Relaxed structures: Cs4Mg2SnSi

In Cs4Mg2SnSi, every Cs atom was replaced by K or Rb. Each began in the structure of Cs4Mg2SnSi, and the atoms and the lattice relaxed within its symmetry.

Cs4Mg2SnSi (Amm2), relaxed in r2SCAN (VASP):
{"group": "Amm2", "cell": {"a": 6.819, "b": 11.988, "c": 8.855}, "sites": [["Cs", "4d", 0, 0.1695, 0.3713], ["Cs", "4e", 0.5, 0.165, 0.6415], ["Mg", "4c", 0.238, 0, 0.9895], ["Si", "2a", 0, 0, 0.7646], ["Sn", "2b", 0.5, 0, 0.2309]]}

Cs4Mg2SnSi (Amm2), relaxed in WC (GPAW):
{"group": "Amm2", "cell": {"a": 6.717, "b": 11.752, "c": 8.704}, "sites": [["Cs", "4d", 0, 0.1702, 0.3697], ["Cs", "4e", 0.5, 0.1659, 0.6429], ["Mg", "4c", 0.2393, 0, 0.9893], ["Si", "2a", 0, 0, 0.7576], ["Sn", "2b", 0.5, 0, 0.2387]]}

Cs4Mg2SnSi (Amm2), relaxed in LAK (VASP):
{"group": "Amm2", "cell": {"a": 6.835, "b": 12.008, "c": 8.928}, "sites": [["Cs", "4d", 0, 0.1706, 0.3729], ["Cs", "4e", 0.5, 0.1642, 0.6435], ["Mg", "4c", 0.2359, 0, 0.9867], ["Si", "2a", 0, 0, 0.7628], ["Sn", "2b", 0.5, 0, 0.2309]]}

Cs4Mg2SnSi (Amm2), relaxed in mBEEF (VASP):
{"group": "Amm2", "cell": {"a": 6.849, "b": 12.063, "c": 8.985}, "sites": [["Cs", "4d", 0, 0.1702, 0.3699], ["Cs", "4e", 0.5, 0.1655, 0.6439], ["Mg", "4c", 0.2366, 0, 0.9887], ["Si", "2a", 0, 0, 0.7689], ["Sn", "2b", 0.5, 0, 0.2259]]}

Cs4Mg2SnSi (Amm2), relaxed in PBE0-1/3 (VASP):
{"group": "Amm2", "cell": {"a": 6.84, "b": 11.957, "c": 8.817}, "sites": [["Cs", "4d", 0, 0.1695, 0.3698], ["Cs", "4e", 0.5, 0.1648, 0.6437], ["Mg", "4c", 0.2378, 0, 0.9889], ["Si", "2a", 0, 0, 0.7647], ["Sn", "2b", 0.5, 0, 0.2305]]}

Cs4Mg2SnSi (Amm2), relaxed in PBEsol+D3(BJ) (SIESTA):
{"group": "Amm2", "cell": {"a": 6.549, "b": 11.451, "c": 8.533}, "sites": [["Cs", "4d", 0, 0.1734, 0.369], ["Cs", "4e", 0.5, 0.1681, 0.6434], ["Mg", "4c", 0.2406, 0, 0.9892], ["Si", "2a", 0, 0, 0.7485], ["Sn", "2b", 0.5, 0, 0.2483]]}

K4Mg2SnSi (Amm2), relaxed in PBEsol (VASP):
{"group": "Amm2", "cell": {"a": 6.333, "b": 10.69, "c": 8.457}, "sites": [["K", "4d", 0, 0.1733, 0.3695], ["K", "4e", 0.5, 0.1689, 0.6399], ["Mg", "4c", 0.2436, 0, 0.9896], ["Si", "2a", 0, 0, 0.7446], ["Sn", "2b", 0.5, 0, 0.2574]]}

K4Mg2SnSi (Amm2), relaxed in LAK (VASP):
{"group": "Amm2", "cell": {"a": 6.38, "b": 10.772, "c": 8.534}, "sites": [["K", "4d", 0, 0.1734, 0.3705], ["K", "4e", 0.5, 0.1669, 0.6424], ["Mg", "4c", 0.2417, 0, 0.9869], ["Si", "2a", 0, 0, 0.746], ["Sn", "2b", 0.5, 0, 0.2545]]}

K4Mg2SnSi (Amm2), relaxed in mBEEF (VASP):
{"group": "Amm2", "cell": {"a": 6.398, "b": 10.819, "c": 8.522}, "sites": [["K", "4d", 0, 0.1727, 0.3714], ["K", "4e", 0.5, 0.1677, 0.6401], ["Mg", "4c", 0.242, 0, 0.9884], ["Si", "2a", 0, 0, 0.7505], ["Sn", "2b", 0.5, 0, 0.2496]]}

K4Mg2SnSi (Amm2), relaxed in HSE06 (VASP):
{"group": "Amm2", "cell": {"a": 6.415, "b": 10.845, "c": 8.536}, "sites": [["K", "4d", 0, 0.1728, 0.3705], ["K", "4e", 0.5, 0.1682, 0.6394], ["Mg", "4c", 0.2425, 0, 0.9893], ["Si", "2a", 0, 0, 0.7495], ["Sn", "2b", 0.5, 0, 0.2521]]}

K4Mg2SnSi (Amm2), relaxed in PBEsol+D3(BJ) (SIESTA):
{"group": "Amm2", "cell": {"a": 6.199, "b": 10.403, "c": 8.316}, "sites": [["K", "4d", 0, 0.1744, 0.3695], ["K", "4e", 0.5, 0.1702, 0.6403], ["Mg", "4c", 0.2443, 0, 0.9893], ["Si", "2a", 0, 0, 0.7365], ["Sn", "2b", 0.5, 0, 0.2653]]}

Rb4Mg2SnSi (Amm2), relaxed in PBEsol (VASP):
{"group": "Amm2", "cell": {"a": 6.517, "b": 11.174, "c": 8.642}, "sites": [["Mg", "4c", 0.2419, 0, 0.9897], ["Rb", "4d", 0, 0.1723, 0.3697], ["Rb", "4e", 0.5, 0.1676, 0.6406], ["Si", "2a", 0, 0, 0.7526], ["Sn", "2b", 0.5, 0, 0.2475]]}

Rb4Mg2SnSi (Amm2), relaxed in WC (GPAW):
{"group": "Amm2", "cell": {"a": 6.526, "b": 11.19, "c": 8.648}, "sites": [["Mg", "4c", 0.2418, 0, 0.9898], ["Rb", "4d", 0, 0.1721, 0.3696], ["Rb", "4e", 0.5, 0.1677, 0.6404], ["Si", "2a", 0, 0, 0.7533], ["Sn", "2b", 0.5, 0, 0.2471]]}

Rb4Mg2SnSi (Amm2), relaxed in LAK (VASP):
{"group": "Amm2", "cell": {"a": 6.597, "b": 11.318, "c": 8.754}, "sites": [["Mg", "4c", 0.2392, 0, 0.987], ["Rb", "4d", 0, 0.1721, 0.3719], ["Rb", "4e", 0.5, 0.1652, 0.6421], ["Si", "2a", 0, 0, 0.755], ["Sn", "2b", 0.5, 0, 0.2431]]}

Rb4Mg2SnSi (Amm2), relaxed in mBEEF (VASP):
{"group": "Amm2", "cell": {"a": 6.59, "b": 11.393, "c": 8.773}, "sites": [["Mg", "4c", 0.2408, 0, 0.9897], ["Rb", "4d", 0, 0.1719, 0.3692], ["Rb", "4e", 0.5, 0.1666, 0.6397], ["Si", "2a", 0, 0, 0.761], ["Sn", "2b", 0.5, 0, 0.2417]]}

Rb4Mg2SnSi (Amm2), relaxed in PBE0-1/3 (VASP):
{"group": "Amm2", "cell": {"a": 6.602, "b": 11.346, "c": 8.719}, "sites": [["Mg", "4c", 0.2405, 0, 0.9892], ["Rb", "4d", 0, 0.1712, 0.3711], ["Rb", "4e", 0.5, 0.1663, 0.6401], ["Si", "2a", 0, 0, 0.7584], ["Sn", "2b", 0.5, 0, 0.2407]]}

Rb4Mg2SnSi (Amm2), relaxed in HSE06 (VASP):
{"group": "Amm2", "cell": {"a": 6.629, "b": 11.362, "c": 8.73}, "sites": [["Mg", "4c", 0.2405, 0, 0.9894], ["Rb", "4d", 0, 0.1718, 0.3702], ["Rb", "4e", 0.5, 0.1669, 0.6407], ["Si", "2a", 0, 0, 0.758], ["Sn", "2b", 0.5, 0, 0.2415]]}

Rb4Mg2SnSi (Amm2), relaxed in PBEsol+D3(BJ) (SIESTA):
{"group": "Amm2", "cell": {"a": 6.372, "b": 10.903, "c": 8.492}, "sites": [["Mg", "4c", 0.2427, 0, 0.9895], ["Rb", "4d", 0, 0.1739, 0.3699], ["Rb", "4e", 0.5, 0.1693, 0.6406], ["Si", "2a", 0, 0, 0.7444], ["Sn", "2b", 0.5, 0, 0.2557]]}

Rb4Mg2SnSi (Amm2), held on the lattice of Cs4Mg2SnSi, relaxed in r2SCAN (VASP):
{"group": "Amm2", "cell": {"a": 6.821, "b": 11.986, "c": 8.853}, "sites": [["Mg", "4c", 0.2391, 0, 0.9897], ["Rb", "4d", 0, 0.1689, 0.3681], ["Rb", "4e", 0.5, 0.1654, 0.6427], ["Si", "2a", 0, 0, 0.762], ["Sn", "2b", 0.5, 0, 0.2369]]}

Rb4Mg2SnSi (Amm2), held on the lattice of Cs4Mg2SnSi, relaxed in PBEsol (VASP):
{"group": "Amm2", "cell": {"a": 6.711, "b": 11.747, "c": 8.703}, "sites": [["Mg", "4c", 0.2404, 0, 0.9896], ["Rb", "4d", 0, 0.1702, 0.3673], ["Rb", "4e", 0.5, 0.1669, 0.6435], ["Si", "2a", 0, 0, 0.7553], ["Sn", "2b", 0.5, 0, 0.244]]}

Rb4Mg2SnSi (Amm2), held on the lattice of Cs4Mg2SnSi, relaxed in LAK (VASP):
{"group": "Amm2", "cell": {"a": 6.838, "b": 12.009, "c": 8.923}, "sites": [["Mg", "4c", 0.2367, 0, 0.9866], ["Rb", "4d", 0, 0.1702, 0.3679], ["Rb", "4e", 0.5, 0.1641, 0.647], ["Si", "2a", 0, 0, 0.7594], ["Sn", "2b", 0.5, 0, 0.2375]]}

Rb4Mg2SnSi (Amm2), held on the lattice of Cs4Mg2SnSi, relaxed in mBEEF (VASP):
{"group": "Amm2", "cell": {"a": 6.848, "b": 12.062, "c": 8.983}, "sites": [["Mg", "4c", 0.2386, 0, 0.9904], ["Rb", "4d", 0, 0.1706, 0.3636], ["Rb", "4e", 0.5, 0.1653, 0.6442], ["Si", "2a", 0, 0, 0.7679], ["Sn", "2b", 0.5, 0, 0.2358]]}

Rb4Mg2SnSi (Amm2), held on the lattice of Cs4Mg2SnSi, relaxed in HSE06 (VASP):
{"group": "Amm2", "cell": {"a": 6.867, "b": 11.988, "c": 8.843}, "sites": [["Mg", "4c", 0.2387, 0, 0.9893], ["Rb", "4d", 0, 0.1699, 0.3671], ["Rb", "4e", 0.5, 0.1663, 0.6443], ["Si", "2a", 0, 0, 0.7622], ["Sn", "2b", 0.5, 0, 0.2365]]}

Rb4Mg2SnSi (Amm2), held on the lattice of Cs4Mg2SnSi, relaxed in PBEsol+D3(BJ) (SIESTA):
{"group": "Amm2", "cell": {"a": 6.548, "b": 11.451, "c": 8.533}, "sites": [["Mg", "4c", 0.2416, 0, 0.9895], ["Rb", "4d", 0, 0.1733, 0.3672], ["Rb", "4e", 0.5, 0.1691, 0.6433], ["Si", "2a", 0, 0, 0.746], ["Sn", "2b", 0.5, 0, 0.2541]]}
